Relaxed structures: In4Al3Sb7

In In4Al3Sb7, one Sb atom in 21 (site 7 of 7) was replaced by S or Se. All runs used one cell of 42 atoms, in which the atoms and the lattice relaxed.

In4Al3Sb7 (Cm), relaxed in HSE06:
{"group": "Cm", "cell": {"a": 7.816, "b": 4.512, "c": 25.955, "beta": 95.77}, "sites": [["Al", "2a", 0.0719, 0.5, 0.7159], ["Al", "2a", 0.144, 0, 0.432], ["Al", "2a", 0.2839, 0, 0.8516], ["In", "2a", 0.2141, 0.5, 0.1422], ["In", "2a", 0.3582, 0.5, 0.5746], ["In", "2a", 0.4302, 0, 0.2907], ["In", "2a", 0.498, 0.5, 0.9939], ["Sb", "2a", 0.0344, 0, 0.1031], ["Sb", "2a", 0.1066, 0.5, 0.8197], ["Sb", "2a", 0.1785, 0, 0.5353], ["Sb", "2a", 0.2505, 0.5, 0.2515], ["Sb", "2a", 0.3183, 0, 0.9547], ["Sb", "2a", 0.3947, 0.5, 0.6842], ["Sb", "2a", 0.4668, 0, 0.4005]]}

S substituting for Sb (site 7 of 7) in In4Al3Sb7 (Cm), 1 in 21, relaxed in r2SCAN:
42
Lattice="6.7743 -3.9028 -0.0033 -6.7743 -3.9028 -0.0033 0 2.58 -25.7405" pbc="T T T"
In -2.176 -1.26 -25.512
In 2.176 -1.26 -25.512
In 0 2.497 -25.508
Sb -2.258 -3.915 -24.535
Sb 2.258 -3.915 -24.535
S 0 -0.01 -24.483
Al 0 -0.009 -22.095
Al -2.258 -3.914 -21.882
Al 2.258 -3.914 -21.882
Sb -4.546 -2.633 -21.168
Sb 0 -2.58 -21.169
Sb 4.546 -2.633 -21.168
Al -4.54 -2.628 -18.477
Al 0 -2.587 -18.478
Al 4.54 -2.628 -18.477
Sb 0 -5.202 -17.672
Sb -2.272 -1.324 -17.669
Sb 2.272 -1.324 -17.669
In 0 -5.211 -14.832
In -2.263 -1.316 -14.828
In 2.263 -1.316 -14.828
Sb -2.257 -3.919 -13.802
Sb 2.257 -3.919 -13.802
Sb 0 -0.016 -13.813
Al -2.256 -3.917 -11.136
Al 2.256 -3.917 -11.136
Al 0 -0.017 -11.143
Sb -4.517 -2.62 -10.324
Sb 0 -2.619 -10.313
Sb 4.517 -2.62 -10.324
In -4.518 -2.614 -7.487
In 0 -2.612 -7.466
In 4.518 -2.614 -7.487
Sb 0 -5.226 -6.45
Sb -2.267 -1.312 -6.449
Sb 2.267 -1.312 -6.449
In 0 -5.234 -3.626
In -2.28 -1.293 -3.626
In 2.28 -1.293 -3.626
Sb -2.224 -3.891 -2.591
Sb 2.224 -3.891 -2.591
Sb 0 -0.05 -2.588

S substituting for Sb (site 7 of 7) in In4Al3Sb7 (Cm), 1 in 21, relaxed in PBEsol:
42
Lattice="6.7487 -3.8885 -0.0037 -6.7487 -3.8885 -0.0037 0.0001 2.5678 -25.558" pbc="T T T"
In -2.159 -1.259 -25.332
In 2.16 -1.258 -25.332
In 0 2.493 -25.326
Sb -2.255 -3.907 -24.365
Sb 2.256 -3.907 -24.366
S 0 -0.004 -24.345
Al 0 -0.009 -21.953
Al -2.25 -3.905 -21.719
Al 2.25 -3.905 -21.719
Sb -4.532 -2.629 -21.022
Sb 0 -2.568 -21.028
Sb 4.531 -2.629 -21.022
Al -4.526 -2.624 -18.337
Al 0 -2.576 -18.341
Al 4.525 -2.624 -18.337
Sb 0 -5.183 -17.55
Sb -2.267 -1.325 -17.545
Sb 2.266 -1.325 -17.545
In 0 -5.191 -14.726
In -2.256 -1.313 -14.721
In 2.255 -1.313 -14.721
Sb -2.249 -3.905 -13.705
Sb 2.248 -3.905 -13.705
Sb 0 -0.016 -13.719
Al 0 -0.019 -11.056
Al -2.247 -3.902 -11.047
Al 2.247 -3.902 -11.047
Sb -4.5 -2.611 -10.252
Sb 4.5 -2.611 -10.252
Sb 0 -2.61 -10.237
In -4.501 -2.604 -7.434
In 0 -2.602 -7.406
In 4.501 -2.604 -7.434
Sb 0 -5.209 -6.403
Sb -2.26 -1.306 -6.404
Sb 2.26 -1.306 -6.403
In 0 -5.218 -3.597
In -2.274 -1.288 -3.598
In 2.275 -1.288 -3.598
Sb -2.213 -3.876 -2.578
Sb 2.214 -3.876 -2.578
Sb 0 -0.052 -2.572

S substituting for Sb (site 7 of 7) in In4Al3Sb7 (Cm), 1 in 21, relaxed in HSE06:
42
Lattice="6.7666 -3.8991 -0.0022 -6.7666 -3.8991 -0.0022 0 2.5848 -25.6972" pbc="T T T"
In -2.176 -1.256 -25.464
In 2.176 -1.256 -25.464
In 0 2.503 -25.462
Sb -2.255 -3.908 -24.488
Sb 2.255 -3.908 -24.488
S 0 -0.004 -24.444
Al 0 -0.003 -22.052
Al -2.255 -3.904 -21.835
Al 2.255 -3.904 -21.835
Sb -4.541 -2.623 -21.133
Sb 0 -2.57 -21.134
Sb 4.541 -2.623 -21.133
Al -4.534 -2.62 -18.447
Al 0 -2.579 -18.448
Al 4.534 -2.62 -18.447
Sb 0 -5.191 -17.642
Sb -2.269 -1.318 -17.639
Sb 2.269 -1.318 -17.639
In 0 -5.203 -14.807
In -2.26 -1.311 -14.804
In 2.26 -1.311 -14.804
Sb -2.255 -3.91 -13.782
Sb 2.255 -3.91 -13.782
Sb 0 -0.012 -13.794
Al -2.254 -3.909 -11.118
Al 2.254 -3.909 -11.118
Al 0 -0.013 -11.125
Sb -4.512 -2.612 -10.304
Sb 0 -2.611 -10.297
Sb 4.512 -2.613 -10.304
In -4.513 -2.61 -7.47
In 0 -2.609 -7.453
In 4.513 -2.61 -7.47
Sb 0 -5.218 -6.439
Sb -2.262 -1.31 -6.439
Sb 2.262 -1.31 -6.439
In 0 -5.226 -3.615
In -2.276 -1.291 -3.618
In 2.276 -1.291 -3.618
Sb -2.224 -3.886 -2.587
Sb 2.224 -3.886 -2.587
Sb 0 -0.045 -2.585

Se substituting for Sb (site 7 of 7) in In4Al3Sb7 (Cm), 1 in 21, relaxed in r2SCAN:
42
Lattice="6.7904 -3.9119 -0.0036 -6.7904 -3.9119 -0.0036 0 2.584 -25.7769" pbc="T T T"
In 0 -5.245 -25.593
In -2.238 -1.302 -25.592
In 2.238 -1.302 -25.592
Sb -2.267 -3.929 -24.569
Sb 2.267 -3.929 -24.569
Se 0 -0.006 -24.554
Al 0 -0.006 -22.022
Al -2.264 -3.924 -21.906
Al 2.264 -3.924 -21.906
Sb -4.544 -2.632 -21.166
Sb 0 -2.599 -21.171
Sb 4.544 -2.632 -21.166
Al -4.543 -2.63 -18.472
Al 0 -2.602 -18.475
Al 4.543 -2.63 -18.472
Sb 0 -5.221 -17.678
Sb -2.272 -1.325 -17.674
Sb 2.272 -1.325 -17.674
In 0 -5.225 -14.837
In -2.266 -1.319 -14.833
In 2.266 -1.319 -14.833
Sb -2.263 -3.929 -13.817
Sb 2.263 -3.929 -13.817
Sb 0 -0.016 -13.822
Al 0 -0.018 -11.151
Al -2.262 -3.928 -11.149
Al 2.262 -3.928 -11.149
Sb -4.527 -2.627 -10.342
Sb 0 -2.628 -10.339
Sb 4.527 -2.627 -10.342
In -4.528 -2.622 -7.506
In 0 -2.621 -7.494
In 4.528 -2.622 -7.506
Sb 0 -5.238 -6.478
Sb -2.269 -1.319 -6.478
Sb 2.269 -1.319 -6.478
In 0 -5.245 -3.655
In -2.283 -1.299 -3.655
In 2.283 -1.299 -3.655
Sb -2.236 -3.906 -2.63
Sb 2.236 -3.906 -2.63
Sb 0 -0.043 -2.623

Se substituting for Sb (site 7 of 7) in In4Al3Sb7 (Cm), 1 in 21, relaxed in PBEsol:
42
Lattice="6.7624 -3.8947 -0.0043 -6.7624 -3.8947 -0.0043 0 2.5679 -25.6219" pbc="T T T"
In 0 -5.223 -25.443
In -2.225 -1.3 -25.441
In 2.225 -1.3 -25.441
Sb -2.26 -3.918 -24.423
Sb 2.261 -3.918 -24.423
Se 0 -0.009 -24.43
Al 0 -0.011 -21.9
Al -2.254 -3.913 -21.768
Al 2.254 -3.913 -21.768
Sb -4.527 -2.628 -21.042
Sb 0 -2.591 -21.048
Sb 4.527 -2.628 -21.042
Al -4.526 -2.625 -18.356
Al 0 -2.593 -18.361
Al 4.526 -2.625 -18.356
Sb 0 -5.201 -17.573
Sb -2.265 -1.326 -17.568
Sb 2.264 -1.326 -17.568
In 0 -5.204 -14.748
In -2.258 -1.316 -14.743
In 2.257 -1.316 -14.743
Sb -2.254 -3.914 -13.735
Sb 2.253 -3.914 -13.735
Sb 0 -0.018 -13.741
Al -2.253 -3.911 -11.075
Al 2.252 -3.911 -11.075
Al 0 -0.02 -11.078
Sb -4.509 -2.617 -10.281
Sb 0 -2.618 -10.274
Sb 4.508 -2.617 -10.281
In -4.509 -2.609 -7.461
In 4.509 -2.609 -7.461
In 0 -2.609 -7.445
Sb 0 -5.216 -6.44
Sb -2.26 -1.312 -6.44
Sb 2.261 -1.312 -6.44
In 0 -5.224 -3.634
In -2.275 -1.291 -3.633
In 2.276 -1.291 -3.633
Sb -2.225 -3.887 -2.62
Sb 2.226 -3.887 -2.62
Sb 0 -0.044 -2.612

Se substituting for Sb (site 7 of 7) in In4Al3Sb7 (Cm), 1 in 21, relaxed in HSE06:
42
Lattice="6.7771 -3.9072 -0.0018 -6.7771 -3.9072 -0.0018 0 2.593 -25.7586" pbc="T T T"
In 0 -5.236 -25.569
In -2.239 -1.293 -25.565
In 2.239 -1.293 -25.565
Sb -2.258 -3.914 -24.541
Sb 2.258 -3.914 -24.541
Se 0 -0.005 -24.534
Al 0 -0.003 -21.996
Al -2.259 -3.911 -21.879
Al 2.259 -3.911 -21.879
Sb -4.535 -2.62 -21.152
Sb 0 -2.589 -21.153
Sb 4.535 -2.62 -21.152
Al -4.534 -2.619 -18.465
Al 0 -2.592 -18.466
Al 4.534 -2.619 -18.465
Sb 0 -5.205 -17.664
Sb -2.268 -1.315 -17.661
Sb 2.268 -1.315 -17.661
In 0 -5.215 -14.828
In -2.262 -1.312 -14.826
In 2.262 -1.312 -14.826
Sb -2.259 -3.917 -13.81
Sb 2.259 -3.917 -13.81
Sb 0 -0.01 -13.816
Al -2.258 -3.916 -11.144
Al 2.258 -3.916 -11.144
Al 0 -0.011 -11.148
Sb -4.519 -2.616 -10.331
Sb 0 -2.614 -10.328
Sb 4.519 -2.616 -10.331
In -4.519 -2.614 -7.496
In 0 -2.613 -7.486
In 4.519 -2.614 -7.496
Sb 0 -5.224 -6.472
Sb -2.263 -1.312 -6.472
Sb 2.263 -1.312 -6.472
In 0 -5.232 -3.649
In -2.277 -1.294 -3.649
In 2.277 -1.294 -3.649
Sb -2.234 -3.896 -2.625
Sb 2.234 -3.896 -2.625
Sb 0 -0.034 -2.623
